Tetragonal V2HF from first principles

This crystal was derived from Ti2HF (P-4m2; itself made from TiH by substitution) by replacing Ti by V.

How was it computed?
Structure relaxed by PBE in the program Quantum ESPRESSO. Relaxed separately: the machine-learned potential MACE-MPA-0.

Computing times, on virtual CPUs of a shared server
Method | k-points | One run
PBE (Quantum ESPRESSO) | 12×12×7 | 2.8 min on 1 CPU
MACE-MPA-0 | n/a | under 1 s on 1 CPU
One run is the wall time to compute the 4-atom cell from scratch, at fixed geometry with those k-points, plus any analysis of its bands, orbitals and charges, which differs between methods.

A machine-learned potential finds that this structure, once disturbed, distorts and gains at least 13 meV per atom. The density of states is a broadened average over interpolated bands, and can be 20% or more from the value at the Fermi level itself. The Fermi velocity is from interpolated bands, which at times puts it 10 to 20% too low. Bulk V2HF was computed with parallel spins. At its relaxed geometry under PBE, the lower of two antiparallel starts ends about 25 meV per magnetic atom higher, and no other order was tried.

Where are the atoms?
data_V2HF
_symmetry_space_group_name_H-M 'P-4m2'
_symmetry_Int_Tables_number 115
_cell_length_a 2.838
_cell_length_b 2.838
_cell_length_c 5.187
_cell_angle_alpha 90
_cell_angle_beta 90
_cell_angle_gamma 90
loop_
_atom_site_label
_atom_site_fract_x
_atom_site_fract_y
_atom_site_fract_z
H1 0 0 0.5
F1 0 0 0
V1 0.5 0 0.3167

What does the calculation predict?
Property | Method and value
Formation energy (eV/atom) | PBE gives −0.580
Spin moment per atom (μB) | PBE gives 0.55
Volume per atom (Å³) | PBE gives 10.44, MACE-MPA-0 gives 13.59
Bulk modulus (GPa) | MACE-MPA-0 gives 104
Density of states at E_F (states/eV per atom) | PBE gives 0.76
Mean Fermi velocity (10⁵ m/s) | PBE gives 2.1

It has no band gap in PBE, and the states at the Fermi level are mainly V d.

What is known of its stability?
At 0 K, MACE-MPA-0 finds it unstable, with imaginary vibration in a supercell of 32 atoms (down to 83i cm⁻¹).